Relaxed structures: BaGaGe

The amount of Si in BaGaGe was varied, by putting it in place of one Ge atom in cells of 48 and 12 atoms. In each cell the atoms and the lattice relaxed.

BaGaGe (P63/mmc), relaxed in r2SCAN (our DFT code):
{"group": "P6_3/mmc", "cell": {"a": 4.331, "c": 20.596}, "sites": [["Ba", "2a", 0, 0, 0], ["Ba", "2b", 0, 0, 0.25], ["Ga", "4f", "1/3", "2/3", 0.1356], ["Ge", "4f", "1/3", "2/3", 0.6163]]}

BaGaGe (P63/mmc), relaxed in PBEsol (our DFT code):
{"group": "P6_3/mmc", "cell": {"a": 4.31, "c": 20.102}, "sites": [["Ba", "2a", 0, 0, 0], ["Ba", "2b", 0, 0, 0.25], ["Ga", "4f", "1/3", "2/3", 0.1365], ["Ge", "4f", "1/3", "2/3", 0.6159]]}

BaGaGe (P63/mmc), relaxed in WC (GPAW):
{"group": "P6_3/mmc", "cell": {"a": 4.339, "c": 20.094}, "sites": [["Ba", "2a", 0, 0, 0], ["Ba", "2b", 0, 0, 0.25], ["Ga", "4f", "1/3", "2/3", 0.1377], ["Ge", "4f", "1/3", "2/3", 0.6153]]}

BaGaGe (P63/mmc), relaxed in HSE06 (our DFT code):
{"group": "P6_3/mmc", "cell": {"a": 4.34, "c": 20.578}, "sites": [["Ba", "2a", 0, 0, 0], ["Ba", "2b", 0, 0, 0.25], ["Ga", "4f", "1/3", "2/3", 0.136], ["Ge", "4f", "1/3", "2/3", 0.616]]}

Si substituting for Ge in BaGaGe (P63/mmc), 6.25% Si, relaxed in r2SCAN (our DFT code):
{"group": "P3m1", "cell": {"a": 8.668, "c": 20.527}, "sites": [["Ba", "1b", "1/3", "2/3", 0.25], ["Ba", "1b", "1/3", "2/3", 0.5], ["Ba", "1b", "1/3", "2/3", 0.7487], ["Ba", "1b", "1/3", "2/3", 0.9999], ["Ba", "3d", 0.3329, 0.1665, 0.7503], ["Ba", "3d", 0.3331, 0.1666, 0.5002], ["Ba", "3d", 0.3332, 0.1666, 0.0001], ["Ba", "3d", 0.3332, 0.1666, 0.25], ["Ga", "1a", 0, 0, 0.1352], ["Ga", "1a", 0, 0, 0.3643], ["Ga", "1c", "2/3", "1/3", 0.6372], ["Ga", "1c", "2/3", "1/3", 0.8659], ["Ga", "3d", 0.0001, 0.5, 0.3652], ["Ga", "3d", 0.1647, 0.3294, 0.6316], ["Ga", "3d", 0.1666, 0.3332, 0.8636], ["Ga", "3d", 0.5001, 0.0002, 0.1365], ["Ge", "1a", 0, 0, 0.8844], ["Ge", "1c", "2/3", "1/3", 0.1155], ["Ge", "1c", "2/3", "1/3", 0.3836], ["Ge", "3d", 0.0003, 0.5002, 0.8833], ["Ge", "3d", 0.1666, 0.3331, 0.3839], ["Ge", "3d", 0.1668, 0.3336, 0.1161], ["Ge", "3d", 0.5002, 0.0005, 0.6174], ["Si", "1a", 0, 0, 0.6206]]}

Si substituting for Ge in BaGaGe (P63/mmc), 6.25% Si, relaxed in PBEsol (our DFT code):
{"group": "P3m1", "cell": {"a": 8.619, "c": 20.062}, "sites": [["Ba", "1b", "1/3", "2/3", 0], ["Ba", "1b", "1/3", "2/3", 0.2501], ["Ba", "1b", "1/3", "2/3", 0.5001], ["Ba", "1b", "1/3", "2/3", 0.7488], ["Ba", "3d", 0.3326, 0.1663, 0.5003], ["Ba", "3d", 0.3328, 0.1664, 0.75], ["Ba", "3d", 0.3333, 0.1667, 0.0001], ["Ba", "3d", 0.3333, 0.1667, 0.2501], ["Ga", "1a", 0, 0, 0.1366], ["Ga", "1a", 0, 0, 0.3636], ["Ga", "1c", "2/3", "1/3", 0.6363], ["Ga", "1c", "2/3", "1/3", 0.864], ["Ga", "3d", 0.1646, 0.3292, 0.6335], ["Ga", "3d", 0.1668, 0.3335, 0.8635], ["Ga", "3d", 0.5, 0, 0.1368], ["Ga", "3d", 0.5, 0.0001, 0.364], ["Ge", "1a", 0, 0, 0.884], ["Ge", "1c", "2/3", "1/3", 0.1156], ["Ge", "1c", "2/3", "1/3", 0.3845], ["Ge", "3d", 0.0001, 0.5001, 0.8837], ["Ge", "3d", 0.1666, 0.3332, 0.3843], ["Ge", "3d", 0.1667, 0.3334, 0.1157], ["Ge", "3d", 0.5001, 0.0001, 0.617], ["Si", "1a", 0, 0, 0.6193]]}

Si substituting for Ge in BaGaGe (P63/mmc), 6.25% Si, relaxed in HSE06 (our DFT code):
{"group": "P3m1", "cell": {"a": 8.685, "c": 20.519}, "sites": [["Ba", "1b", "1/3", "2/3", 0.2503], ["Ba", "1b", "1/3", "2/3", 0.4999], ["Ba", "1b", "1/3", "2/3", 0.7483], ["Ba", "1b", "1/3", "2/3", 0.9999], ["Ba", "3d", 0.3328, 0.1664, 0.5004], ["Ba", "3d", 0.3328, 0.1664, 0.7503], ["Ba", "3d", 0.3332, 0.1666, 0], ["Ba", "3d", 0.3333, 0.1667, 0.2499], ["Ga", "1a", 0, 0, 0.1342], ["Ga", "1a", 0, 0, 0.3598], ["Ga", "1c", "2/3", "1/3", 0.6423], ["Ga", "1c", "2/3", "1/3", 0.8665], ["Ga", "3d", 0.0007, 0.5004, 0.3644], ["Ga", "3d", 0.1651, 0.3302, 0.6332], ["Ga", "3d", 0.1663, 0.3326, 0.8614], ["Ga", "3d", 0.5005, 0.001, 0.1387], ["Ge", "1a", 0, 0, 0.8861], ["Ge", "1c", "2/3", "1/3", 0.1137], ["Ge", "1c", "2/3", "1/3", 0.3834], ["Ge", "3d", 0.0006, 0.5003, 0.8839], ["Ge", "3d", 0.1663, 0.3326, 0.3851], ["Ge", "3d", 0.167, 0.3339, 0.1158], ["Ge", "3d", 0.5005, 0.001, 0.6154], ["Si", "1a", 0, 0, 0.6199]]}

Si substituting for Ge in BaGaGe (P63/mmc), 25% Si, relaxed in r2SCAN (our DFT code):
12
Lattice="4.3029 0 0 -2.1514 3.7264 0 0 0 20.632" pbc="T T T"
Ge 2.151 1.242 2.402
Ga 0 2.484 2.792
Ba 0 0 5.165
Ga 0 2.484 7.549
Ge 2.151 1.242 7.925
Ba 0 0 10.335
Ga 2.151 1.242 12.934
Si 0 2.484 12.863
Ba 0 0 15.46
Ga 2.151 1.242 17.842
Ge 0 2.484 18.213
Ba 0 0 20.628

Si substituting for Ge in BaGaGe (P63/mmc), 25% Si, relaxed in PBEsol (our DFT code):
12
Lattice="4.2832 0 0 -2.1416 3.7093 0 0 0 20.1375" pbc="T T T"
Ba 0 0 -0.001
Ge 2.142 1.236 2.334
Ga 0 2.473 2.753
Ba 0 0 5.043
Ga 0 2.473 7.356
Ge 2.142 1.236 7.748
Ba 0 0 10.092
Ga 2.142 1.236 12.62
Si 0 2.473 12.556
Ba 0 0 15.08
Ga 2.142 1.236 17.402
Ge 0 2.473 17.774

Si substituting for Ge in BaGaGe (P63/mmc), 25% Si, relaxed in WC (GPAW):
12
Lattice="4.3156 0 0 -2.1578 3.7374 0 0 0 20.1236" pbc="T T T"
Ba 0 0 0
Ge 2.158 1.246 2.32
Ga 0 2.492 2.775
Ba 0 0 5.04
Ga 0 2.492 7.324
Ge 2.158 1.246 7.757
Ba 0 0 10.083
Si 0 2.492 12.521
Ga 2.158 1.246 12.65
Ba 0 0 15.069
Ga 2.158 1.246 17.363
Ge 0 2.492 17.778

Si substituting for Ge in BaGaGe (P63/mmc), 25% Si, relaxed in HSE06 (our DFT code):
12
Lattice="4.3063 0 0 -2.1532 3.7294 0 0 0 20.6322" pbc="T T T"
Ge 2.153 1.243 2.384
Ga 0 2.486 2.817
Ba 0 0 5.166
Ga 0 2.486 7.531
Ge 2.153 1.243 7.945
Ba 0 0 10.335
Si 0 2.486 12.841
Ga 2.153 1.243 12.963
Ba 0 0 15.455
Ga 2.153 1.243 17.826
Ge 0 2.486 18.217
Ba 0 0 20.629
